Orthorhombic CdBeF4 from first principles

CdBeF4 was built from CdZnF4 (Cmmm; itself made from ZnF2 by substitution) by replacing Zn by Be.

We optimised the atoms and lattice with plane-wave PBEsol in GPAW, keeping the symmetry. We then ran G0W0@PBE (VASP) on the result. For comparison we relaxed it with the machine-learned potential PET-MAD-S 1.6.

A machine-learned potential finds that this structure, once disturbed, distorts and gains at least 203 meV per atom. The G0W0@PBE k-mesh misses a band edge, which was reached by a step of 0.16 eV along the PBEsol bands.

{"space_group": "Cmmm (No. 65)", "abc_angstrom": [6.505, 6.72, 3.037], "angles": [90, 90, 90], "sites": [["F", "4i", 0, 0.3244, 0], ["F", "4h", 0.2489, 0, 0.5], ["Be", "2c", 0, 0.5, 0.5], ["Cd", "2a", 0, 0, 0]]}

Property | Method and value
Band gap (eV) | PBEsol gives 3.73, G0W0@PBE gives 6.98
Formation energy (eV/atom) | PBEsol gives −2.458, PET-MAD-S 1.6 gives −2.765
Volume per atom (Å³) | PBEsol gives 11.06, PET-MAD-S 1.6 gives 11.08
Harmonic-mean electron mass (m_e) | PBEsol gives 0.519
Harmonic-mean hole mass (m_e) | PBEsol gives 1.42
Highest TO phonon at Γ (cm⁻¹) | PBEsol gives 711, PET-MAD-S 1.6 gives 815

In PBEsol the gap is indirect; the valence edge is mainly F p. mBJ in the program VASP disagrees on the harmonic-mean electron mass, giving 0.697 m_e.

At 0 K, PBEsol finds it unstable, with imaginary vibration at the zone centre (down to 387i cm⁻¹).

Computing times, on virtual CPUs of a shared server
Method | k-points | One run
PBEsol (GPAW) | 5×5×7 | 38 s on 2 CPUs
mBJ (VASP) | 5×5×7 | not given
HSE06@PBE (GPAW) | 3×3×4 | 29 s on 2 CPUs
G0W0@PBE (VASP) | 2×2×3 | not given
PET-MAD-S 1.6 | n/a | under 1 s on 1 CPU
One run is the wall time to compute the 6-atom cell from scratch, at fixed geometry with those k-points, plus any analysis of its bands, orbitals and charges, which differs between methods.